Relaxed structures: TiNbMo2

In TiNbMo2, every Ti atom was replaced by Al, Ni or W. Each began in the structure of TiNbMo2, and the atoms and the lattice relaxed within its symmetry.

TiNbMo2 (Fm-3m), relaxed in PBE:
{"group": "Fm-3m", "cell": {"a": 6.394}, "sites": [["Mo", "8c", 0.25, 0.25, 0.25], ["Nb", "4a", 0, 0, 0], ["Ti", "4b", 0, 0, 0.5]]}

NiNbMo2 (Fm-3m), held on the lattice of TiNbMo2, relaxed in PBE:
{"group": "Fm-3m", "cell": {"a": 6.394}, "sites": [["Mo", "8c", 0.25, 0.25, 0.25], ["Nb", "4a", 0, 0, 0], ["Ni", "4b", 0, 0, 0.5]]}
